Relaxed structures: LuYIn6

In LuYIn6, every In atom was replaced by Mg, Al or Tl. Each began in the structure of LuYIn6, and the atoms and the lattice relaxed within its symmetry.

LuYIn6 (P4/mmm), relaxed in PBEsol (VASP):
{"group": "P4/mmm", "cell": {"a": 4.546, "c": 9.088}, "sites": [["In", "1c", 0.5, 0.5, 0], ["In", "1d", 0.5, 0.5, 0.5], ["In", "4i", 0, 0.5, 0.247], ["Lu", "1a", 0, 0, 0], ["Y", "1b", 0, 0, 0.5]]}

LuYMg6 (P4/mmm), relaxed in PBEsol (VASP):
{"group": "P4/mmm", "cell": {"a": 4.598, "c": 9.191}, "sites": [["Lu", "1a", 0, 0, 0], ["Mg", "1c", 0.5, 0.5, 0], ["Mg", "1d", 0.5, 0.5, 0.5], ["Mg", "4i", 0, 0.5, 0.2471], ["Y", "1b", 0, 0, 0.5]]}

LuYAl6 (P4/mmm), relaxed in PBEsol (VASP):
{"group": "P4/mmm", "cell": {"a": 4.189, "c": 8.357}, "sites": [["Al", "1c", 0.5, 0.5, 0], ["Al", "1d", 0.5, 0.5, 0.5], ["Al", "4i", 0, 0.5, 0.2461], ["Lu", "1a", 0, 0, 0], ["Y", "1b", 0, 0, 0.5]]}

LuYTl6 (P4/mmm), relaxed in PBEsol (VASP):
{"group": "P4/mmm", "cell": {"a": 4.656, "c": 9.331}, "sites": [["Lu", "1a", 0, 0, 0], ["Tl", "1c", 0.5, 0.5, 0], ["Tl", "1d", 0.5, 0.5, 0.5], ["Tl", "4i", 0, 0.5, 0.2477], ["Y", "1b", 0, 0, 0.5]]}

LuYMg6 (P4/mmm), held on the lattice of LuYIn6, relaxed in r2SCAN (VASP):
{"group": "P4/mmm", "cell": {"a": 4.593, "c": 9.184}, "sites": [["Lu", "1a", 0, 0, 0], ["Mg", "1c", 0.5, 0.5, 0], ["Mg", "1d", 0.5, 0.5, 0.5], ["Mg", "4i", 0, 0.5, 0.2466], ["Y", "1b", 0, 0, 0.5]]}

LuYMg6 (P4/mmm), held on the lattice of LuYIn6, relaxed in PBEsol (VASP):
{"group": "P4/mmm", "cell": {"a": 4.546, "c": 9.091}, "sites": [["Lu", "1a", 0, 0, 0], ["Mg", "1c", 0.5, 0.5, 0], ["Mg", "1d", 0.5, 0.5, 0.5], ["Mg", "4i", 0, 0.5, 0.2471], ["Y", "1b", 0, 0, 0.5]]}
